Relaxed structures: Ba2Cu2PSb

Biaxial strain was applied to Ba2Cu2PSb in the (0001) plane. Positive strain is tensile. The atoms and the rest of the lattice relaxed, so that the only stress is the imposed one.

Ba2Cu2PSb (P-6m2), -1% biaxial strain in the (0001) plane, relaxed in PBEsol (VASP):
{"group": "P-6m2", "cell": {"a": 4.305, "c": 9.453}, "sites": [["Ba", "2i", "2/3", "1/3", 0.234], ["Cu", "1b", 0, 0, 0.5], ["Cu", "1c", "1/3", "2/3", 0], ["P", "1a", 0, 0, 0], ["Sb", "1d", "1/3", "2/3", 0.5]]}

Ba2Cu2PSb (P-6m2), +2% biaxial strain in the (0001) plane, other dimensions held, relaxed in PBEsol (VASP):
{"group": "P-6m2", "cell": {"a": 4.435, "c": 9.387}, "sites": [["Ba", "2i", "2/3", "1/3", 0.2348], ["Cu", "1b", 0, 0, 0.5], ["Cu", "1c", "1/3", "2/3", 0], ["P", "1a", 0, 0, 0], ["Sb", "1d", "1/3", "2/3", 0.5]]}
